Relaxed structures from a DFT study of Mo on Ce's site in CeO2 (Fm-3m)

They can include metastable forms and reference structures, such as a clean host or a free molecule. Learned potentials proposed many of the starting structures, and made any amorphous part.

A periodic cell (Ce38MoO78, charge +3, atomic moments summing to 0.9 μB), relaxed in r2SCAN:
117
Lattice="-8.1565 5.4377 8.1565 -8.1565 -8.1565 5.4377 8.1565 5.4377 8.1565" pbc="T T T"
O -1.104 -1.089 1.093
Ce -2.765 0.073 2.759
O 1.332 1.347 3.912
O -1.365 -1.353 3.978
O -4.053 -4.043 4.06
O -4.091 -1.32 4.084
O -4.112 1.384 4.106
O -1.39 1.375 4.152
Ce -5.375 -5.36 5.404
Ce -2.706 -2.697 5.426
Ce -5.459 0.007 5.45
Ce -0.016 -0.002 5.426
Ce 2.679 2.701 5.392
Ce -2.752 2.722 5.471
O -7.108 -7.099 6.428
O 1.342 1.355 6.715
O -6.793 -4.187 6.78
O -4.071 -4.065 6.769
O -6.803 -1.359 6.795
O -4.085 -1.357 6.796
O -1.365 -1.363 6.804
O -4.09 1.35 6.84
O -1.376 1.353 6.819
O -6.811 1.486 6.81
O -4.219 4.082 6.801
O -1.438 4.086 6.799
O 1.304 4.076 6.785
O 3.993 4.061 6.769
O -7.1 4.416 7.089
Ce -0.016 2.733 8.126
Ce -8.248 -5.406 8.187
Ce -5.455 -2.721 8.152
Ce -8.155 0.007 8.156
Ce -2.728 -0.018 8.162
Ce -5.419 2.68 8.236
Mo -8.168 5.36 8.211
Ce 2.723 5.429 8.153
O -9.536 -4.059 9.516
O -6.83 -4.082 9.507
O -4.099 -4.115 9.49
O -6.796 -1.382 9.515
O -4.087 -1.406 9.513
O -9.51 -1.298 9.51
O -6.777 1.296 9.543
O -4.071 1.333 9.547
O -1.353 1.363 9.511
O 1.351 1.371 9.47
O -9.509 1.483 9.508
O -4.031 4.055 9.523
O -1.337 4.079 9.505
O 1.411 4.082 9.505
O 4.197 4.083 9.509
O -1.36 -1.365 9.63
O -6.717 3.963 9.616
Ce -2.755 -2.812 10.841
Ce 0.028 0.065 10.8
Ce -8.159 -2.706 10.877
Ce -10.849 0.038 10.856
Ce -5.408 -0.039 10.895
Ce -8.092 2.678 10.913
Ce -2.705 2.683 10.889
Ce 2.745 2.752 10.851
Ce -5.42 5.353 10.899
Ce -0.006 5.415 10.864
O -9.495 -1.358 12.233
O -6.733 -1.369 12.241
O -3.908 -1.385 12.243
O -12.204 -1.319 12.201
O -1.346 1.213 12.227
O -9.494 1.36 12.232
O 1.396 1.396 12.191
O -4.085 4.04 12.225
O -1.358 4.004 12.23
O 1.356 4.083 12.232
O -4.1 6.752 12.213
O -1.386 6.769 12.225
O 1.319 6.789 12.239
O -6.786 1.343 12.261
O -4.075 1.338 12.274
O -6.795 4.063 12.285
O -0.946 -1.694 12.557
Ce -10.896 -2.718 13.591
Ce -8.171 -0.01 13.608
Ce -5.446 2.7 13.623
Ce 0.005 2.709 13.585
Ce -2.728 5.4 13.579
Ce -0.092 8.111 13.565
Ce -2.755 0.022 13.679
O -1.503 9.371 14.827
O -12.38 -1.357 14.934
O -9.596 -1.37 14.946
O -9.52 1.361 14.935
O -4.084 4.073 14.946
O -1.35 4.068 14.945
O -1.376 6.729 14.943
O -4.092 6.79 14.918
O -6.858 -1.367 14.957
O -4.17 -1.356 14.976
O -4.084 1.35 14.981
O -6.813 1.354 15.018
O -1.363 1.412 14.951
O -6.816 4.072 14.964
O -1.516 -1.232 15.106
Ce -2.763 8.12 16.233
Ce -10.906 -0.025 16.285
Ce -5.483 -0.003 16.34
Ce -8.167 2.712 16.32
Ce -2.715 2.744 16.31
Ce -5.444 5.444 16.277
O -9.54 1.336 17.61
O -6.779 4.096 17.644
O -4.083 6.799 17.639
O -4.089 1.381 17.678
O -4.068 4.089 17.658
O -6.812 1.356 17.803
Ce -5.377 2.742 18.961
O -6.649 4.226 20.246

A periodic cell (Ce19MoO40, charge +3, atomic moments summing to 0.9 μB), relaxed in r2SCAN:
60
Lattice="-2.7188 5.4377 8.1565 8.1565 5.4377 2.7188 -8.1565 5.4377 -2.7188" pbc="T T T"
O -6.93 6.479 -1.611
O -4.137 4.04 -1.346
O -4.154 6.782 -1.333
Ce -2.712 2.713 -0.053
Ce -5.407 5.404 0.041
Ce -0.003 5.453 0.008
Ce -2.774 8.078 0.011
Mo 0.003 10.595 0.471
O -6.796 6.794 1.278
O -4.088 6.776 1.336
O -1.326 3.955 1.419
O 1.428 3.963 1.374
O -4.067 4.075 1.385
O -1.386 6.746 1.353
O 1.355 6.744 1.373
O 4.016 6.776 1.351
O -4.022 9.48 1.366
O -1.215 9.481 1.391
O 1.23 9.475 1.404
Ce 0.033 2.739 2.737
Ce -2.721 5.406 2.735
Ce 2.763 5.394 2.719
Ce -5.456 8.157 2.712
Ce -2.769 10.849 2.747
Ce 0.003 8.03 2.821
O 6.924 6.478 3.79
O -1.361 6.736 4.036
O -4.074 6.78 3.989
O -1.369 12.225 3.962
O 1.385 4.075 4.068
O 1.385 6.77 4.109
O 4.146 6.781 4.09
O -6.965 9.508 4.096
O -4.163 9.527 4.082
O -1.386 9.489 4.076
O 1.368 9.488 4.076
O -4.045 12.213 4.083
O -1.322 4.031 4.193
O -9.793 9.875 4.382
Ce -2.739 8.188 5.447
Ce 2.743 8.156 5.449
Ce -5.476 10.889 5.449
Ce -0.001 10.864 5.411
Ce -2.714 13.552 5.372
Ce -0.007 5.505 5.465
O -1.21 7.044 6.621
O -4.247 7.052 6.595
O 1.424 6.798 6.815
O 1.353 9.536 6.76
O -4.107 9.67 6.847
O -1.372 9.668 6.813
O 1.357 12.245 6.785
O -4.115 12.395 6.777
O -1.354 12.384 6.753
O 4.088 9.49 6.901
Ce 0.021 8.181 8.071
Ce 2.735 10.965 8.125
Ce 0.016 13.537 8.174
O 1.539 9.506 9.506
O 4.395 9.92 9.8

A periodic cell (Ce19MoO40, charge +3, net moment 1 μB), relaxed in HSE06:
60
Lattice="-2.7188 5.4377 8.1565 8.1565 5.4377 2.7188 -8.1565 5.4377 -2.7188" pbc="T T T"
O -7.091 6.44 -1.655
O -4.043 4.076 -1.325
O -4.203 6.812 -1.313
Ce -2.769 8.114 -0.09
Ce 0.006 5.436 0.008
Ce -2.731 2.761 0.078
Ce -5.372 5.433 0.088
O -0.951 9.885 1.048
O -6.791 6.839 1.223
O 1.305 3.88 1.33
O -1.333 7.012 1.332
O -3.908 9.492 1.345
O -4.076 4.077 1.355
O -1.365 4.261 1.442
O 1.436 6.649 1.384
O -4.086 6.77 1.427
O 1.541 9.308 1.486
Ce 2.752 5.381 2.718
Ce -5.423 8.171 2.718
Ce -2.76 10.976 2.73
Ce -0.081 2.79 2.786
Ce -2.73 5.481 2.768
Ce 0.006 8.072 2.77
O -1.392 9.483 3.933
O -1.355 6.769 4.024
O 1.44 4.123 4.093
O 1.305 6.819 4.105
O 3.998 6.777 4.061
O -6.924 9.45 4.085
O 1.371 9.536 4.085
O -4.152 9.565 4.069
O -1.371 12.204 4.14
O -4.056 12.265 4.069
O -4.072 6.84 4.207
O 6.643 7.024 4.236
O -1.327 4.055 4.254
O -9.829 9.868 4.481
Ce 0.038 5.515 5.444
Ce -2.669 8.217 5.39
Ce 2.712 8.152 5.43
Ce -5.473 10.815 5.447
Ce 0.004 10.906 5.38
Ce -2.804 13.548 5.433
O -1.236 7.004 6.644
O 4.085 9.546 6.734
O -1.355 9.683 6.73
O 1.376 12.173 6.713
O 1.412 6.742 6.816
O -4.05 9.335 6.825
O 1.359 9.468 6.79
O -4.13 12.072 6.791
O -1.36 12.426 6.832
O -3.81 6.497 7.073
Mo -2.734 5.521 8.132
Ce -0.007 8.191 8.07
Ce 2.709 10.776 8.11
Ce 0.127 13.457 8.16
O 3.9 9.3 9.351
O 1.278 9.527 9.488
O 1.51 12.234 9.46

A periodic cell (Ce19MoO40, charge +2), relaxed in HSE06:
60
Lattice="-2.7188 5.4377 8.1565 8.1565 5.4377 2.7188 -8.1565 5.4377 -2.7188" pbc="T T T"
O -7.103 6.448 -1.679
O -4.226 6.812 -1.325
Ce -2.788 8.088 -0.076
Mo 0.002 0.005 0.002
Ce -5.421 5.345 0.038
Ce -0.001 5.44 0.001
Ce -2.716 2.75 0.077
O -1.034 9.872 1.047
O -6.807 6.842 1.22
O 1.302 3.862 1.333
O -4.089 4.037 1.331
O 3.992 4.1 1.349
O -1.332 7.018 1.306
O -1.375 4.264 1.423
O 1.422 6.614 1.374
O -4.098 6.747 1.433
O -3.935 9.471 1.353
O 1.564 9.272 1.532
Ce 2.752 5.381 2.726
Ce 0.08 8.129 2.718
Ce -5.44 8.156 2.72
Ce -2.754 10.97 2.737
Ce -0.077 2.788 2.79
Ce -2.725 5.496 2.753
O -1.392 9.503 3.929
O -1.343 6.778 3.992
O 1.435 4.129 4.096
O 1.333 6.839 4.089
O 4.009 6.75 4.072
O -6.937 9.472 4.089
O -4.152 9.567 4.061
O -4.049 12.276 4.065
O -1.325 4.066 4.228
O -4.067 6.845 4.217
O 1.353 9.565 4.152
O -1.368 12.215 4.167
O 6.63 7.042 4.277
O -9.841 9.869 4.39
Ce 0.042 5.528 5.421
Ce -2.639 8.223 5.366
Ce 2.718 8.156 5.44
Ce -5.471 10.825 5.43
Ce 0.008 10.93 5.407
Ce -2.796 13.561 5.436
O -1.19 7.037 6.602
O 4.087 9.565 6.725
O -1.346 9.698 6.737
O 1.376 12.185 6.725
O 1.427 6.751 6.805
O -4.019 9.298 6.821
O -6.704 9.538 6.81
O 1.373 9.476 6.829
O -4.138 12.05 6.784
O -1.383 12.454 6.855
O -3.768 6.445 7.12
Ce 0 8.189 8.082
Ce 2.703 10.787 8.117
Ce 0.074 13.528 8.238
O 3.875 9.269 9.339
O 1.508 12.248 9.485

A periodic cell (Ce19MoO40, charge +1, net moment 1 μB), relaxed in HSE06:
60
Lattice="-2.7188 5.4377 8.1565 8.1565 5.4377 2.7188 -8.1565 5.4377 -2.7188" pbc="T T T"
O -7.077 6.549 -1.464
O -4.206 6.821 -1.342
Mo -0.368 0.357 -0.01
Ce -2.82 2.839 0.004
Ce -5.504 5.4 -0.03
Ce -0.019 5.426 -0.007
Ce -2.715 8.188 0.022
O -1.178 9.809 1.23
O -1.387 4.155 1.345
O 1.337 6.641 1.34
O -6.8 6.811 1.291
O 1.383 3.933 1.365
O -4.128 4.105 1.377
O -4.062 6.824 1.393
O 4.056 6.815 1.351
O -1.368 6.922 1.389
O -4.018 9.533 1.365
O 1.542 9.267 1.509
Ce 0.002 2.719 2.722
Ce 2.72 5.45 2.726
Ce -2.724 5.483 2.733
Ce -5.431 8.155 2.715
Ce 0.065 8.163 2.707
Ce -2.732 10.888 2.734
O -9.322 9.257 3.918
O -1.38 4.093 4.021
O 6.757 6.873 3.951
O -1.375 9.519 4.021
O -1.373 12.259 4.03
O 1.358 4.077 4.083
O -4.085 6.796 4.134
O 1.383 6.805 4.056
O 4.07 6.825 4.087
O -6.716 9.518 4.086
O -4.048 9.507 4.066
O 1.327 9.531 4.14
O -4.122 12.216 4.08
O -1.354 6.801 4.151
Ce -2.714 8.164 5.41
Ce -0.009 10.841 5.434
Ce -5.447 10.88 5.422
Ce -0.037 5.356 5.454
Ce 2.69 8.145 5.46
Ce -2.68 13.62 5.453
O 1.239 6.787 6.79
O -1.357 9.36 6.767
O 1.34 9.497 6.831
O -6.75 9.562 6.791
O -4.073 9.591 6.774
O -1.411 12.079 6.774
O 1.355 12.207 6.756
O -4.141 12.374 6.809
O -1.641 6.525 6.934
O -4.13 6.867 6.925
O 4.053 9.508 6.855
Ce 2.693 10.858 8.145
Ce -0.008 13.559 8.143
Ce -0.032 8.1 8.161
O 1.444 9.516 9.524
O 4.294 9.813 9.631

A periodic cell (Ce19MoO40, net moment 2 μB), relaxed in HSE06:
60
Lattice="-2.7188 5.4377 8.1565 8.1565 5.4377 2.7188 -8.1565 5.4377 -2.7188" pbc="T T T"
O -4.128 4.072 -1.356
O -6.882 6.761 -1.422
O -4.122 6.797 -1.361
Ce -2.719 2.698 0.001
Ce -5.473 5.439 -0.039
Ce -0.014 5.437 -0.002
Ce -2.707 8.191 0.01
O -6.807 6.791 1.33
O 1.358 6.829 1.346
O -1.327 9.58 1.307
O 1.263 9.604 1.267
O -4.086 4.082 1.382
O -1.366 4.052 1.361
O 1.362 4.085 1.355
O -4.079 6.809 1.384
O -1.361 6.805 1.371
O -4.071 9.524 1.359
Ce 0.003 2.699 2.7
Ce -2.74 5.439 2.724
Ce 2.709 5.444 2.729
Mo 8.089 5.498 2.743
Ce -5.449 8.155 2.722
Ce -0.005 8.198 2.684
Ce -2.707 10.864 2.712
O 6.883 6.703 3.987
O 1.351 9.512 4.037
O -1.374 12.246 4.041
O -1.378 4.087 4.078
O 1.357 4.068 4.077
O -4.097 6.792 4.125
O -1.369 6.807 4.115
O 1.376 6.797 4.064
O 4.111 6.805 4.086
O -9.54 9.511 4.08
O -6.814 9.526 4.081
O -4.091 9.507 4.08
O -1.367 9.52 4.061
O -4.121 12.228 4.085
Ce 2.705 8.154 5.439
Ce -5.454 10.878 5.426
Ce -0.002 10.871 5.434
Ce -0.049 5.424 5.455
Ce -2.732 8.118 5.466
Ce -2.727 13.627 5.464
O 1.299 6.804 6.794
O -4.108 9.508 6.796
O -1.381 9.475 6.792
O 1.34 9.519 6.777
O 4.06 9.513 6.839
O -1.385 12.213 6.784
O 1.334 12.243 6.777
O -4.107 12.261 6.809
O -4.026 6.737 6.89
O -1.467 6.698 6.885
Ce -0.043 13.632 8.137
Ce -0.039 8.122 8.153
Ce 2.72 10.872 8.193
O 1.383 9.507 9.513
O 1.376 12.232 9.518
O 4.154 9.606 9.609

A periodic cell (Ce19MoO40, charge +1, net moment 1 μB), relaxed in HSE06:
60
Lattice="-2.7188 5.4377 8.1565 8.1565 5.4377 2.7188 -8.1565 5.4377 -2.7188" pbc="T T T"
O -7.121 6.45 -1.693
O -4.239 6.818 -1.32
Ce -2.777 8.088 -0.079
Ce -2.713 2.745 0.072
Ce -5.408 5.343 0.064
O -1.026 9.834 1.042
O 1.371 3.949 1.252
O -4.105 4.028 1.336
O -6.729 6.783 1.299
O -1.312 7.019 1.292
O -3.909 9.46 1.345
O 4.027 4.101 1.354
O -1.414 4.288 1.373
O 1.426 6.641 1.383
O -4.053 6.745 1.43
O 1.583 9.284 1.559
Ce 2.755 5.384 2.723
Mo 8.129 5.448 2.719
Ce -5.437 8.15 2.722
Ce 0.079 8.128 2.715
Ce -2.767 10.961 2.723
Ce -0.055 2.766 2.769
Ce -2.715 5.487 2.756
O -1.398 9.489 3.904
O -1.353 6.784 3.979
O 1.494 4.154 4.133
O 1.306 6.836 4.093
O 3.963 6.75 4.075
O -6.953 9.471 4.105
O -4.163 9.566 4.058
O -4.064 12.278 4.062
O -4.073 6.845 4.208
O 6.559 6.947 4.184
O 1.338 9.54 4.161
O -1.411 12.171 4.188
O -1.37 4.113 4.301
O -9.839 9.887 4.422
Ce 0.029 5.526 5.423
Ce 2.707 8.146 5.436
Ce -2.634 8.229 5.357
Ce -5.476 10.819 5.43
Ce 0.012 10.938 5.401
Ce -2.792 13.565 5.427
O -1.178 7.063 6.586
O 4.069 9.561 6.717
O -1.348 9.717 6.696
O 1.429 6.753 6.811
O -4.011 9.291 6.802
O -6.696 9.542 6.816
O 1.367 9.483 6.832
O -4.146 12.046 6.777
O 1.37 12.189 6.758
O -1.386 12.472 6.866
O -3.765 6.444 7.07
Ce 0.003 8.209 8.079
Ce 2.712 10.787 8.119
Ce -2.709 10.879 8.154
Ce 0.068 13.535 8.248
O 3.896 9.274 9.34
O 1.509 12.248 9.491

A periodic cell (Ce19MoO40, charge +3, net moment 1 μB), relaxed in DD-RSH-CAM:
60
Lattice="-2.7188 5.4377 8.1565 8.1565 5.4377 2.7188 -8.1565 5.4377 -2.7188" pbc="T T T"
O -7.087 6.423 -1.664
O -4.04 4.118 -1.338
O -4.217 6.855 -1.294
Ce -2.772 8.113 -0.098
Ce 0.01 5.436 0.011
Ce -2.733 2.769 0.071
Ce -5.367 5.443 0.106
O -0.941 9.894 1.043
O -6.784 6.868 1.201
O 1.297 3.841 1.325
O -4.089 4.053 1.333
O 3.994 4.13 1.342
O -1.334 7.044 1.323
O -1.374 4.29 1.437
O 1.436 6.62 1.393
O -3.881 9.468 1.352
O -4.088 6.742 1.453
O 1.55 9.278 1.511
Ce 2.752 5.376 2.717
Ce -5.416 8.183 2.715
Ce -2.77 10.986 2.728
Ce -0.091 2.79 2.787
Ce -2.734 5.474 2.773
Ce -0.018 8.053 2.783
O -1.415 9.446 3.925
O -1.364 6.731 4.02
O 1.463 4.149 4.093
O 1.279 6.845 4.122
O 3.975 6.755 4.054
O -6.942 9.429 4.075
O -4.178 9.59 4.07
O 1.361 9.561 4.112
O -1.36 12.165 4.145
O -4.035 12.289 4.053
O -4.078 6.862 4.229
O -1.31 4.017 4.262
O 6.622 7.048 4.255
O -9.831 9.881 4.468
Ce 0.048 5.518 5.45
Ce -2.671 8.218 5.394
Ce 2.708 8.155 5.43
Ce 0.007 10.909 5.372
Ce -2.798 13.535 5.431
Ce -5.478 10.811 5.452
O -1.215 7.03 6.623
O 4.09 9.564 6.714
O -1.344 9.717 6.733
O 1.377 12.158 6.69
O 1.434 6.723 6.826
O -4.04 9.3 6.834
O 1.373 9.45 6.817
O -4.128 12.038 6.784
O -1.367 12.459 6.839
O -3.806 6.482 7.078
Mo -2.728 5.515 8.127
Ce -0.007 8.204 8.072
Ce 2.716 10.772 8.106
Ce 0.141 13.446 8.148
O 3.883 9.269 9.329
O 1.529 12.274 9.439

A periodic cell (Ce19MoO40, charge +2), relaxed in DD-RSH-CAM:
60
Lattice="-2.7188 5.4377 8.1565 8.1565 5.4377 2.7188 -8.1565 5.4377 -2.7188" pbc="T T T"
O -7.103 6.432 -1.688
O -4.238 6.855 -1.308
Ce -2.79 8.095 -0.086
Mo 0.002 0.004 0.001
Ce -5.421 5.343 0.046
Ce 0.001 5.439 0
Ce -2.715 2.769 0.074
O -1.024 9.885 1.051
O -6.8 6.867 1.195
O 1.291 3.823 1.329
O -4.105 4.015 1.306
O -1.327 7.056 1.291
O 3.983 4.144 1.358
O -1.381 4.299 1.424
O 1.423 6.578 1.383
O -3.91 9.448 1.355
O -4.097 6.728 1.458
O 1.578 9.246 1.557
Ce 2.756 5.378 2.732
Ce 0.074 8.107 2.717
Ce -5.436 8.158 2.72
Ce -2.763 10.971 2.734
Ce -0.085 2.782 2.792
Ce -2.731 5.5 2.753
O -1.41 9.459 3.915
O -1.358 6.733 3.985
O 1.458 4.151 4.099
O 3.989 6.728 4.063
O 1.308 6.861 4.106
O -6.964 9.449 4.082
O -4.175 9.587 4.06
O -4.024 12.3 4.051
O -1.306 4.022 4.241
O -4.072 6.866 4.245
O 1.343 9.587 4.171
O -1.362 12.171 4.172
O 6.605 7.067 4.294
O -9.849 9.883 4.39
Ce 0.045 5.537 5.424
Ce -2.632 8.221 5.367
Ce 2.72 8.158 5.437
Ce -5.471 10.812 5.425
Ce 0.013 10.94 5.404
Ce -2.791 13.548 5.442
O -1.167 7.066 6.585
O 4.095 9.586 6.704
O -1.334 9.737 6.735
O 1.381 12.164 6.701
O 1.452 6.729 6.814
O -4.007 9.26 6.83
O -6.702 9.581 6.799
O -4.14 12.014 6.774
O 1.389 9.453 6.851
O -1.39 12.492 6.866
O -3.77 6.432 7.131
Ce -0.004 8.205 8.085
Ce 2.706 10.778 8.113
Ce 0.073 13.531 8.243
O 3.86 9.243 9.319
O 1.523 12.293 9.464

A periodic cell (Ce19MoO40, charge +1, net moment 1 μB), relaxed in DD-RSH-CAM:
60
Lattice="-2.7188 5.4377 8.1565 8.1565 5.4377 2.7188 -8.1565 5.4377 -2.7188" pbc="T T T"
O -7.083 6.547 -1.459
O -4.204 6.818 -1.34
Mo -0.381 0.369 -0.011
Ce -2.828 2.845 0.006
Ce -5.51 5.397 -0.029
Ce -2.718 8.184 0.024
O -1.185 9.813 1.225
O -1.396 4.156 1.341
O 1.347 6.639 1.337
O -6.796 6.816 1.292
O 1.379 3.931 1.363
O -4.136 4.112 1.378
O -4.048 6.838 1.389
O -1.359 6.917 1.397
O -4.025 9.533 1.367
O 1.55 9.261 1.519
Ce 0.003 2.722 2.729
Ce -2.724 5.479 2.737
Ce 2.724 5.454 2.724
Ce -5.431 8.155 2.719
Ce 0.071 8.159 2.709
Ce -2.736 10.88 2.729
O -9.308 9.253 3.905
O -1.378 4.088 4.014
O 1.385 6.813 4.041
O 6.754 6.884 3.957
O -1.375 9.507 4.017
O -1.381 12.25 4.035
O 1.354 4.081 4.092
O -4.088 6.793 4.131
O 4.069 6.828 4.082
O -6.71 9.514 4.098
O -4.044 9.507 4.067
O 1.321 9.535 4.148
O -4.129 12.207 4.066
O -1.358 6.788 4.164
Ce -2.714 8.164 5.404
Ce -0.012 10.844 5.434
Ce -5.449 10.879 5.419
Ce -0.035 5.351 5.458
Ce 2.688 8.147 5.455
Ce -2.674 13.617 5.45
O 1.235 6.791 6.78
O -1.355 9.365 6.763
O 1.337 9.498 6.843
O -6.756 9.559 6.788
O -4.08 9.599 6.766
O -1.406 12.082 6.782
O 1.36 12.199 6.752
O -4.132 12.38 6.812
O -1.646 6.53 6.942
O -4.133 6.885 6.927
O 4.056 9.498 6.856
Ce -2.736 10.865 8.149
Ce 2.7 10.854 8.145
Ce -0.004 13.554 8.145
Ce -0.027 8.101 8.162
O 1.44 9.508 9.521
O 1.345 12.243 9.504
O 4.3 9.826 9.623

A periodic cell (Ce19MoO40, net moment 2 μB), relaxed in DD-RSH-CAM:
60
Lattice="-2.7188 5.4377 8.1565 8.1565 5.4377 2.7188 -8.1565 5.4377 -2.7188" pbc="T T T"
O -6.954 6.695 -1.424
O -4.164 6.791 -1.362
Mo -0.226 0.215 -0.001
Ce -2.764 2.759 0.003
Ce -5.484 5.414 -0.034
Ce -0.013 5.438 -0.005
Ce -2.698 8.208 0.017
O -1.382 4.103 1.349
O 1.355 6.73 1.335
O -6.797 6.804 1.314
O -1.303 9.665 1.287
O 1.364 4.017 1.36
O -4.109 4.095 1.372
O -4.058 6.825 1.387
O -1.352 6.858 1.382
O 1.42 9.42 1.408
O -4.065 9.531 1.366
Ce 0.004 2.705 2.71
Ce 2.716 5.449 2.723
Ce -2.732 5.461 2.727
Ce -5.438 8.152 2.722
Ce 0.037 8.185 2.693
Ce -2.723 10.869 2.72
O -1.384 4.089 4.046
O 1.381 6.814 4.043
O 6.817 6.789 3.986
O -9.424 9.387 3.995
O -1.366 9.511 4.046
O -1.378 12.248 4.044
O 1.348 4.078 4.088
O -4.093 6.788 4.128
O -1.363 6.795 4.129
O 4.091 6.815 4.084
O -6.758 9.522 4.094
O -4.066 9.502 4.071
O 1.337 9.529 4.106
O -4.133 12.216 4.081
Ce -2.715 8.138 5.44
Ce 2.696 8.152 5.448
Ce -5.452 10.875 5.426
Ce -0.001 10.856 5.439
Ce -0.049 5.389 5.457
Ce -2.702 13.627 5.457
O 1.265 6.794 6.78
O -1.366 9.438 6.782
O -6.785 9.52 6.797
O 1.344 9.508 6.816
O 4.059 9.503 6.832
O -4.086 9.557 6.78
O -1.395 12.154 6.785
O 1.341 12.227 6.763
O -4.116 12.323 6.814
O -1.528 6.665 6.881
O -4.074 6.806 6.903
Ce -0.022 13.598 8.147
Ce -0.054 8.094 8.159
Ce 2.705 10.854 8.171
O 1.401 9.504 9.528
O 1.357 12.234 9.51
O 4.18 9.692 9.584

A periodic cell (Ce19MoO40, charge +1, net moment 1 μB), relaxed in DD-RSH-CAM:
60
Lattice="-2.7188 5.4377 8.1565 8.1565 5.4377 2.7188 -8.1565 5.4377 -2.7188" pbc="T T T"
O -7.127 6.451 -1.694
O -4.259 6.861 -1.302
Ce -2.779 8.087 -0.089
Ce -2.716 2.757 0.069
Ce -5.412 5.343 0.07
O -1.02 9.846 1.04
O 1.363 3.93 1.224
O -4.122 4.007 1.309
O -6.714 6.799 1.294
O -1.3 7.053 1.276
O 4.021 4.142 1.363
O -1.417 4.312 1.375
O 1.427 6.616 1.392
O -3.882 9.438 1.353
O -4.047 6.722 1.453
O 1.596 9.265 1.578
Ce 2.758 5.381 2.722
Mo 8.129 5.454 2.726
Ce -5.433 8.145 2.722
Ce 0.076 8.115 2.714
Ce -2.77 10.965 2.72
Ce -0.057 2.765 2.764
Ce -2.719 5.487 2.761
O -1.418 9.447 3.884
O -1.363 6.744 3.971
O -4.032 12.303 4.046
O 1.523 4.171 4.132
O 3.935 6.727 4.074
O 1.283 6.855 4.107
O -6.977 9.445 4.092
O -4.184 9.589 4.062
O -4.078 6.863 4.235
O 6.534 6.964 4.192
O 1.331 9.558 4.183
O -1.393 12.132 4.193
O -1.366 4.081 4.343
O -9.843 9.903 4.437
Ce 0.034 5.523 5.422
Ce 2.706 8.142 5.435
Ce -2.628 8.23 5.354
Ce -5.477 10.814 5.422
Ce 0.019 10.942 5.401
Ce -2.786 13.559 5.43
O -1.158 7.082 6.566
O 4.069 9.585 6.693
O -1.347 9.747 6.686
O 1.372 12.164 6.742
O 1.457 6.729 6.817
O -4.005 9.25 6.814
O -6.694 9.585 6.8
O -4.152 12.011 6.765
O 1.379 9.46 6.856
O -1.398 12.508 6.881
O -3.765 6.426 7.076
Ce -0.002 8.218 8.077
Ce 2.712 10.782 8.117
Ce -2.709 10.88 8.152
Ce 0.073 13.536 8.254
O 3.881 9.25 9.32
O 1.525 12.291 9.477

A periodic cell (Ce19MoO40, net moment 2 μB), relaxed in HSE06:
60
Lattice="-2.7188 5.4377 8.1565 8.1565 5.4377 2.7188 -8.1565 5.4377 -2.7188" pbc="T T T"
O -6.953 6.692 -1.429
O -4.161 6.797 -1.359
Mo -0.208 0.194 0.003
Ce -2.756 2.751 0.003
Ce -5.481 5.417 -0.035
Ce -0.014 5.437 -0.004
Ce -2.697 8.21 0.015
O 1.349 6.738 1.339
O -6.796 6.803 1.315
O -1.293 9.663 1.288
O 1.367 4.019 1.361
O -4.102 4.09 1.368
O -1.376 4.098 1.35
O -4.065 6.819 1.387
O -1.359 6.856 1.378
O 1.399 9.442 1.388
O -4.063 9.53 1.365
Ce 0.003 2.703 2.707
Ce 2.714 5.447 2.725
Ce -2.735 5.457 2.726
Ce -5.441 8.154 2.721
Ce 0.029 8.187 2.691
Ce -2.718 10.87 2.719
O -1.383 4.09 4.049
O 6.828 6.774 3.98
O -9.44 9.401 4.008
O -1.376 12.252 4.043
O 1.349 4.077 4.082
O -4.094 6.789 4.126
O -1.364 6.801 4.119
O 1.379 6.809 4.051
O 4.093 6.814 4.088
O -6.766 9.524 4.088
O -4.07 9.503 4.073
O -1.366 9.518 4.051
O 1.339 9.527 4.096
O -4.125 12.22 4.086
Ce -2.719 8.137 5.443
Ce 2.699 8.155 5.447
Ce -5.455 10.878 5.428
Ce -0.002 10.861 5.435
Ce -0.047 5.397 5.453
Ce -2.706 13.628 5.459
O 1.271 6.797 6.782
O -1.366 9.436 6.784
O -6.786 9.523 6.8
O 1.343 9.509 6.808
O 4.056 9.504 6.833
O -4.086 9.551 6.786
O -1.399 12.155 6.782
O 1.338 12.229 6.769
O -4.119 12.317 6.811
O -1.532 6.653 6.883
O -4.063 6.789 6.911
Ce -0.027 13.599 8.146
Ce -0.052 8.096 8.157
Ce 2.709 10.859 8.175
O 1.4 9.508 9.526
O 1.354 12.238 9.513
O 4.188 9.689 9.593

A periodic cell (Ce19MoO40, net moment 2 μB), relaxed in DD-RSH-CAM:
60
Lattice="-2.7188 5.4377 8.1565 8.1565 5.4377 2.7188 -8.1565 5.4377 -2.7188" pbc="T T T"
O -4.189 3.972 -1.312
O -6.759 6.958 -1.279
Ce -2.745 2.72 -0.026
Ce -0.015 5.432 0.005
Ce -5.478 5.472 -0.026
Ce -2.711 8.178 0.026
Mo -0.04 0.065 0.061
O 1.17 9.766 1.145
O -1.358 3.915 1.322
O -4.114 6.908 1.314
O 1.322 6.973 1.349
O -4.15 9.626 1.345
O -4.101 4.183 1.425
O 1.381 4.231 1.375
O -6.829 6.697 1.403
O -1.378 6.657 1.388
O 4.034 6.685 1.385
O -1.479 9.366 1.469
Ce 0 2.726 2.716
Ce -2.746 5.421 2.714
Ce 2.706 5.474 2.733
Ce -5.449 8.155 2.722
Ce -0.045 8.175 2.71
Ce -2.729 10.84 2.721
O 6.921 6.582 3.933
O -9.325 9.24 3.876
O -1.405 4.202 4.008
O -4.073 6.691 4.04
O 1.37 9.418 3.961
O -1.417 12.347 3.998
O 1.3 3.978 4.108
O 1.412 6.705 4.077
O 4.155 6.907 4.104
O -4.033 9.405 4.057
O -6.725 9.625 4.101
O -1.342 9.631 4.122
O -4.163 12.132 4.073
O -1.326 6.913 4.167
Ce 2.701 8.158 5.438
Ce 0.001 10.846 5.437
Ce -5.456 10.903 5.428
Ce -2.701 13.608 5.438
Ce -0.028 5.399 5.45
Ce -2.749 8.138 5.454
O -4.191 6.983 6.72
O 1.349 9.614 6.726
O 1.238 6.903 6.77
O -1.392 9.304 6.832
O -4.123 9.683 6.784
O -1.372 12.03 6.782
O -6.8 12.125 6.768
O 1.372 12.333 6.841
O -4.073 12.422 6.814
O 4.036 9.414 6.905
O -1.544 6.497 6.972
Ce -0.02 13.592 8.127
Ce -0.017 8.132 8.183
Ce 2.739 10.898 8.189
O 1.457 9.407 9.47
O 4.288 9.779 9.697
